Crystal record: TaGaAl2 (I4/mmm)

This crystal was derived from ZrGaAl2 (I4/mmm) by replacing Zr by Ta.

We optimised the atoms and lattice with plane-wave r2SCAN in our DFT code, keeping the symmetry. For comparison we relaxed it with the hybrid HSE06 (our DFT code).

Computing times, on virtual CPUs of a shared AMD EPYC server
Method | k-points | One run
r2SCAN (our DFT code) | 9×9×9 | 22 s on 1 CPU
r2SCAN-L (VASP) | 9×9×9 | not given
SCAN (VASP) | 9×9×9 | not given
HSE06 (our DFT code) | 7×7×7 | 25 s on 2 CPUs
One run is the wall time to compute the 4-atom cell from scratch, at fixed geometry with those k-points, plus any analysis of its bands, orbitals and charges, which differs between methods.

The plasma energy is the unscreened one, from the bands' slopes on the Fermi surface, which was sampled on a fine grid of its own, and not on the k-mesh. It is not the plasmon's energy, which is shifted by transitions between bands. Among metals that have been measured, Drude fits to optical data mostly come within 10% of such values for simple and noble metals. They are up to about 40% lower for transition metals and their compounds, and lower still for strongly correlated ones. The mean over directions is a root mean square. Spin-orbit coupling can matter with Ta: in tests on metals with 5d elements, it lowered the plasma energy by 5% typically and 17% at most. The resistivity is only the part that phonons cause in a perfect, ordered crystal, by the Boltzmann equation with harmonic phonons and no thermal expansion. In tests, half of 74 compounds measured 1.1 to 2 times r2SCAN's value, or 1.2 to 2.1 times PBEsol's, in part from their defects. A quarter measured more, carbides often several times as much, and a few about a third less than was computed. Spin-orbit coupling is left out, and can matter with Ta: in tests with Ta, W, Re, Ir and Pt, leaving it out put the resistivity 4 to 36% low. The mean over directions is the inverse of the mean conductivity, and is near a polycrystal's value. HSE06 tends to make a metal's bands too wide and its moments too large, so a GGA is often nearer to measurement.

Property | r2SCAN | HSE06
Formation energy (eV/atom) | −0.350 | −0.382
Volume per atom (Å³) | 15.63 | 15.69
Resistivity from phonons at 300 K (mean over directions), in μΩ cm | 21.8 | n/a
Drude plasma energy (mean over directions), in eV | 2.26 | n/a

It has no band gap in r2SCAN, and the states at the Fermi level are mainly Ta d. It has none in HSE06 either.

At 0 K, r2SCAN finds no imaginary vibration in a supercell of 256 atoms.

The crystal is tetragonal (I4/mmm). Its primitive cell in extended XYZ format, in Å:
4
Lattice="-3.815 0 0 0 3.815 0 1.9075 -1.9075 -4.2944" pbc="T T T"
Al -1.907 0 -2.147
Al 0 1.907 -2.147
Ga -1.907 1.907 0
Ta 0 0 0